V2Pt2Se5Te3 (P3m1)

The starting structure is that of PtSe2 (P-3m1), with 1/2 of the Pt replaced by V and 3/8 of the Se replaced by Te in one ordered arrangement.

VASP relaxed the cell in rev-vdW-DF2, with PBE PAW potentials (V_sv, Se, Te, Pt), a 500 eV cutoff, Gaussian smearing of 0.1 eV. That geometry also served for the hybrid HSE12s (VASP).

Computing times, on virtual CPUs of a shared AMD EPYC server
Method | k-points | One run
rev-vdW-DF2 (VASP) | 10×10×2 | not given
r2SCAN+D3(BJ) (GPAW) | 10×10×2 | 8.4 min on 8 CPUs
mBEEF (VASP) | 10×10×2 | not given
HSE12s (VASP) | 6×6×1 | not given
One run is the wall time to compute the 12-atom cell from scratch, at fixed geometry with those k-points, plus any analysis of its bands, orbitals and charges, which differs between methods.

A machine-learned potential finds that this structure, once disturbed, distorts and gains at least 10 meV per atom. HSE12s is a refit of the screened hybrid HSE06, with more exact exchange of half the range. The density of states is a broadened average over interpolated bands, and can be 20% or more from the value at the Fermi level itself. The spins were started parallel.

Method | Formation energy (eV/atom) | Spin moment per atom (μB) | Volume per atom (Å³) | Density of states within 0.4 eV of E_F (states/eV per atom)
rev-vdW-DF2 | −0.401 | 0.22 | 22.60 | 0.55
HSE12s | n/a | 0.29 | n/a | n/a

It has no band gap in rev-vdW-DF2, and the states at the Fermi level are mainly V d. The hybrid HSE06+D3(BJ) in the program VASP has no result, as it failed a test of convergence.

The crystal is trigonal (P3m1). Its primitive cell in POSCAR format:
V2Pt2Se5Te3
1.0
3.7438 0 0
-1.8719 3.2422 0
0 0 22.3383
V Se Te Pt
2 5 3 2
Direct
0 0 0.9932
0 0 0.504
0.6667 0.3333 0.1898
0.3333 0.6667 0.3077
0.3333 0.6667 0.5626
0.6667 0.3333 0.9348
0.3333 0.6667 0.817
0.3333 0.6667 0.0693
0.6667 0.3333 0.4279
0.6667 0.3333 0.6888
0 0 0.2488
0 0 0.7562